Crystal record: Rb4Au4Se3S (Imm2)

Rb4Au4Se3S was modelled from RbAuS (Cmcm) by replacing 75% of the S by Se in an ordered pattern.

r2SCAN: meta-GGA DFT (our DFT code), gave the structure
HSE06: hybrid DFT (our DFT code), at the r2SCAN geometry
PBEsol: plane-wave DFT (our DFT code), relaxed for itself
PET-OMAD-S: machine-learned potential, relaxed for itself

Computing times, on virtual CPUs of a shared AMD EPYC server
Method | k-points | One run
r2SCAN (our DFT code) | 4×4×4 | 1.7 min on 1 CPU
PBEsol (our DFT code) | 4×4×4 | 58 s on 1 CPU
TASK (GPAW) | 4×4×4 | not given
r2SCAN50 (VASP) | 2×2×2 | not given
HSE06 (our DFT code) | 2×2×2 | 63 s on 1 CPU
PET-OMAD-S | n/a | under 1 s on 1 CPU
One run is the wall time to compute the 12-atom cell from scratch, at fixed geometry with those k-points, plus any analysis of its bands, orbitals and charges, which differs between methods.

The formation energy's elemental references include the S8 molecule.

data_Rb4Au4Se3S
_symmetry_space_group_name_H-M 'Imm2'
_symmetry_Int_Tables_number 44
_cell_length_a 6.788
_cell_length_b 13.702
_cell_length_c 8.324
_cell_angle_alpha 90
_cell_angle_beta 90
_cell_angle_gamma 90
loop_
_atom_site_label
_atom_site_fract_x
_atom_site_fract_y
_atom_site_fract_z
Se1 0 0.2463 0.7965
Se2 0 0.5 0.2062
S1 0 0 0.1994
Rb1 0 0.2475 0.3669
Rb2 0.5 0 0.1367
Rb3 0 0 0.6235
Au1 0 0.1199 0.0026
Au2 0 0.3733 0.0011

Property | r2SCAN | HSE06 | PBEsol | PET-OMAD-S
Band gap (eV) | 2.19 | 2.73 | 1.71 | n/a
Formation energy (eV/atom) | −0.871 | n/a | −0.693 | −0.681
Volume per atom (Å³) | 32.26 | n/a | 31.28 | 31.26
Bulk modulus (GPa) | n/a | n/a | n/a | 14
Harmonic-mean electron mass (m_e) | 0.404 | n/a | 0.368 | n/a
Harmonic-mean hole mass (m_e) | 0.86 | n/a | 0.77 | n/a

In r2SCAN the gap is indirect; the valence edge is mainly Se p and Au d. r2SCAN50 typically makes a semiconductor's gap 2.2 eV too wide. The hybrid r2SCAN50 in the program VASP disagrees on the band gap, giving 5.13 eV.

At 0 K, r2SCAN finds a vibration that is very soft or unstable.